Relaxed structures: In2CTe

Biaxial strain was applied to In2CTe in the (0001) plane. Positive strain is tensile. Indices refer to the conventional cell of the ordered crystal (R3m). The atoms and the rest of the lattice relaxed, so that the only stress is the imposed one.

In2CTe (R3m), -2% biaxial strain in the (0001) plane, relaxed in PBEsol (VASP):
{"group": "R3m", "cell": {"a": 3.868, "c": 21.893}, "sites": [["C", "3a", 0, 0, 0.998], ["In", "3a", 0, 0, 0.0972], ["In", "3a", 0, 0, 0.6484], ["Te", "3a", 0, 0, 0.5065]]}

In2CTe (R3m), -1% biaxial strain in the (0001) plane, relaxed in PBEsol (VASP):
{"group": "R3m", "cell": {"a": 3.908, "c": 21.789}, "sites": [["C", "3a", 0, 0, 0.9978], ["In", "3a", 0, 0, 0.0975], ["In", "3a", 0, 0, 0.6485], ["Te", "3a", 0, 0, 0.5062]]}

In2CTe (R3m), +2% biaxial strain in the (0001) plane, relaxed in PBEsol (VASP):
{"group": "R3m", "cell": {"a": 4.026, "c": 21.475}, "sites": [["C", "3a", 0, 0, 0.0027], ["In", "3a", 0, 0, 0.3513], ["In", "3a", 0, 0, 0.9015], ["Te", "3a", 0, 0, 0.4945]]}

In2CTe (R3m), +2% biaxial strain in the (0001) plane, other dimensions held, relaxed in PBEsol (VASP):
{"group": "R3m", "cell": {"a": 4.026, "c": 21.683}, "sites": [["C", "3a", 0, 0, 0.0023], ["In", "3a", 0, 0, 0.351], ["In", "3a", 0, 0, 0.9018], ["Te", "3a", 0, 0, 0.495]]}
